SbGaNAs (Pm)

This crystal was derived from InGaNAs (Pm; itself made from GaAs by substitution) by replacing In by Sb.

How was it computed?
VASP relaxed the cell in PBE, with PBE PAW potentials (N, Ga_d, As, Sb), a 520 eV cutoff, Gaussian smearing of 0.1 eV. A copy was also relaxed with the machine-learned potential PET-OMat-S.

Computing times, on virtual CPUs of a shared server
Method | k-points | One run
PBE (VASP) | 5×9×3 | 3.1 min on 6 CPUs
r2SCAN+D3(BJ) (VASP) | 5×9×3 | 4 min on 8 CPUs
PET-OMat-S | n/a | under 1 s on 1 CPU
One run is the wall time to compute the 16-atom cell from scratch, at fixed geometry with those k-points, plus any analysis of its bands, orbitals and charges, which differs between methods.

An atom moved by 1.2 Å as the cell relaxed, so its bonds may not be those that it was built with. The cell's proportions changed by 27% as it relaxed. A machine-learned potential finds that this structure, once disturbed, distorts and gains at least 8 meV per atom. The density of states is a broadened average over interpolated bands, and can be 20% or more from the value at the Fermi level itself.

Where are the atoms?
The crystal is monoclinic, Pm (No. 6), with a = 6.782 Å, b = 3.350 Å, c = 14.342 Å, β = 97.4°. Its sites are N 1a (0.899, 0, 0.1697), 1a (0.387, 0, 0.8948), 1b (0.202, 1/2, 0.7161), 1b (0.755, 1/2, 0.9914); Ga 1a (0.624, 0, 0.2201), 1a (0.581, 0, 0.5077), 1a (0.358, 0, 0.7612), 1b (0.471, 1/2, 0.9526); As 1a (0.808, 0, 0.3834), 1a (0.683, 0, 0.6839), 1b (0.391, 1/2, 0.1341), 1b (0.331, 1/2, 0.4520); Sb 1a (0.934, 0, 0.0213), 1b (0.064, 1/2, 0.2472), 1b (0.063, 1/2, 0.5680), 1b (0.948, 1/2, 0.7966).

What does the calculation predict?
Method | Formation energy (eV/atom) | Volume per atom (Å³) | Density of states within 0.4 eV of E_F (states/eV per atom)
PBE | 0.163 | 20.20 | 0.21
PET-OMat-S | 0.140 | 20.06 | n/a

It has no band gap in PBE.

What is known of its stability?
At 0 K, PET-OMat-S finds almost no stiffness against one strain. In PBE it is unstable against its elements.